Relaxed structures: Zr4TaNb3N8

One point defect at a time was put into Zr4TaNb3N8: N vacancy (next to 1 Nb, 1 Ta and 4 Zr); Nb vacancy (site 1 of 3); O interstitial. The perfect cell has 32 atoms. Its lattice was held, and the atoms relaxed.

A neutral N vacancy (next to 1 Nb, 1 Ta and 4 Zr) in Zr4TaNb3N8 (Amm2), 32-atom cell, relaxed in r2SCAN:
31
Lattice="0 -6.1461 0 -5.5266 3.073 -5.3295 5.5266 3.073 -5.3295" pbc="T T T"
Zr 0.011 1.529 -9.757
Zr 0.011 4.617 -9.757
N 1.393 -1.536 -7.977
N 1.393 1.536 -7.977
N -1.39 1.555 -8.003
N -1.39 4.591 -8.003
Nb -0.006 0 -7.102
Nb 0.018 3.073 -7.124
Zr -2.774 -1.542 -6.228
Zr 2.779 -1.539 -6.206
Zr -2.774 1.542 -6.228
Zr 2.779 1.539 -6.206
N 4.157 -3.073 -5.317
N -1.444 0 -5.302
N 1.393 0 -5.308
N 4.186 0 -5.315
N -4.148 3.073 -5.332
N -1.39 3.073 -5.344
N 1.378 3.073 -5.331
Zr -0.016 -1.537 -4.453
Zr -0.016 1.537 -4.453
Nb -2.783 -3.073 -3.579
Ta 2.771 0 -3.561
Nb 2.745 -3.073 -3.536
Ta -2.755 0 -3.482
N -1.389 -1.517 -2.673
N 1.386 -1.501 -2.695
N -1.389 1.517 -2.673
N 1.386 1.501 -2.695
Nb -0.001 -3.073 -1.856
Nb 0.02 0 -1.761

A neutral N vacancy (next to 1 Nb, 1 Ta and 4 Zr) in Zr4TaNb3N8 (Amm2), 32-atom cell, relaxed in PBEsol:
31
Lattice="0 -6.1111 0 -5.4706 3.0555 -5.2984 5.4706 3.0555 -5.2984" pbc="T T T"
Zr 0.011 1.521 -9.7
Zr 0.011 4.59 -9.7
N -1.374 1.542 -7.954
N -1.374 4.569 -7.954
N 1.376 -1.526 -7.932
N 1.376 1.526 -7.932
Nb -0.009 0 -7.055
Nb 0.019 3.056 -7.078
Zr -2.746 -1.534 -6.193
Zr 2.751 -1.528 -6.171
Zr -2.746 1.534 -6.193
Zr 2.751 1.528 -6.171
N 4.114 -3.056 -5.283
N -1.431 0 -5.272
N 1.376 0 -5.281
N 4.15 0 -5.29
N -4.106 3.056 -5.301
N -1.376 3.056 -5.315
N 1.365 3.056 -5.299
Zr -0.015 -1.527 -4.426
Zr -0.015 1.527 -4.426
Nb -2.755 -3.056 -3.559
Nb 2.717 -3.056 -3.521
Ta -2.719 0 -3.467
Ta 2.745 0 -3.543
N -1.374 -1.511 -2.656
N 1.37 -1.5 -2.675
N -1.374 1.511 -2.656
N 1.37 1.5 -2.675
Nb -0.013 -3.056 -1.842
Nb 0.02 0 -1.748

A neutral Nb vacancy (site 1 of 3) in Zr4TaNb3N8 (Amm2), 32-atom cell, relaxed in r2SCAN:
{"group": "Imm2", "cell": {"a": 6.146, "b": 11.053, "c": 10.659}, "sites": [["N", "4d", 0, 0.1252, 0.5038], ["N", "4d", 0, 0.129, 0.0088], ["N", "4d", 0, 0.3757, 0.9993], ["N", "4d", 0, 0.3759, 0.4996], ["N", "8e", 0.2407, 0.3699, 0.2454], ["N", "8e", 0.2448, 0.3759, 0.7501], ["Nb", "2a", 0, 0, 0.3355], ["Nb", "2b", 0, 0.5, 0.3207], ["Nb", "2b", 0, 0.5, 0.8352], ["Nb", "4d", 0, 0.2474, 0.1668], ["Ta", "4d", 0, 0.2466, 0.6681], ["Zr", "4c", 0.2446, 0, 0.0798], ["Zr", "4c", 0.2476, 0.5, 0.0875], ["Zr", "8e", 0.247, 0.2461, 0.9163]]}

A neutral Nb vacancy (site 1 of 3) in Zr4TaNb3N8 (Amm2), 32-atom cell, relaxed in PBEsol:
{"group": "Imm2", "cell": {"a": 6.111, "b": 10.941, "c": 10.597}, "sites": [["N", "4d", 0, 0.1243, 0.4998], ["N", "4d", 0, 0.1245, 0.9995], ["N", "4d", 0, 0.3707, 0.0082], ["N", "4d", 0, 0.3748, 0.5028], ["N", "8e", 0.2416, 0.1298, 0.2457], ["N", "8e", 0.2456, 0.1243, 0.7502], ["Nb", "2a", 0, 0, 0.3229], ["Nb", "2a", 0, 0, 0.835], ["Nb", "2b", 0, 0.5, 0.3351], ["Nb", "4d", 0, 0.2523, 0.1668], ["Ta", "4d", 0, 0.2533, 0.6678], ["Zr", "4c", 0.2448, 0.5, 0.0797], ["Zr", "4c", 0.2484, 0, 0.0874], ["Zr", "8e", 0.2474, 0.2538, 0.9163]]}

A neutral O interstitial in Zr4TaNb3N8 (Amm2), 32-atom cell, relaxed in r2SCAN:
33
Lattice="0 -6.1461 0 -5.5266 3.073 -5.3295 5.5266 3.073 -5.3295" pbc="T T T"
Zr -0.002 1.489 -9.758
Zr -0.099 4.564 -9.757
N -1.434 1.517 -7.97
N 1.352 1.51 -7.996
N 1.345 4.547 -7.993
N -1.253 -1.566 -7.687
Nb 0.014 -0.062 -7.044
Nb 0.003 3.054 -7.043
Zr 2.768 1.487 -6.294
Zr -2.799 -1.587 -6.183
Zr 2.748 -1.587 -6.21
Zr -2.792 1.492 -6.16
N 4.227 -2.988 -5.474
N 4.226 -0.185 -5.473
N 1.374 -0.058 -5.283
N -4.173 -0.032 -5.27
N -1.423 -0.042 -5.259
N -4.188 3.011 -5.294
N -1.409 3.024 -5.284
N 1.365 3.031 -5.307
Zr -0.031 -1.59 -4.429
Zr -0.013 1.493 -4.419
O 3.228 1.481 -4.337
Nb -2.791 -3.122 -3.539
Nb 2.734 -3.017 -3.455
Ta 2.706 -0.162 -3.469
Ta -2.792 -0.042 -3.539
N -1.402 -1.56 -2.674
N -1.425 1.47 -2.689
N 1.334 -1.574 -2.62
N 1.374 1.468 -2.645
Nb -0.004 -3.158 -1.781
Nb -0.007 -0.014 -1.769

A neutral O interstitial in Zr4TaNb3N8 (Amm2), 32-atom cell, relaxed in PBEsol:
33
Lattice="0 -6.1111 0 -5.4706 3.0555 -5.2984 5.4706 3.0555 -5.2984" pbc="T T T"
Zr -0.008 1.48 -9.701
Zr -0.093 4.538 -9.695
N 1.337 1.498 -7.951
N -1.409 1.5 -7.915
N 1.329 4.525 -7.949
N -1.252 -1.561 -7.651
Nb 0.011 -0.055 -7.001
Nb 0.003 3.029 -7
Zr 2.741 1.48 -6.259
Zr 2.714 -1.577 -6.18
Zr -2.772 -1.578 -6.141
Zr -2.761 1.483 -6.125
N 4.176 -2.973 -5.439
N 4.175 -0.18 -5.437
N 1.361 -0.054 -5.254
N -4.146 2.993 -5.262
N -1.392 3.006 -5.254
N 1.354 3.012 -5.273
N -4.135 -0.031 -5.244
N -1.402 -0.043 -5.235
Zr -0.027 -1.579 -4.399
Zr -0.011 1.484 -4.393
O 3.206 1.477 -4.317
Nb -2.762 -3.103 -3.522
Ta -2.763 -0.043 -3.52
Nb 2.702 -3 -3.44
Ta 2.681 -0.157 -3.449
N -1.385 -1.556 -2.661
N -1.406 1.466 -2.669
N 1.316 -1.569 -2.595
N 1.363 1.464 -2.629
Nb -0.004 -3.136 -1.768
Nb -0.005 -0.017 -1.76
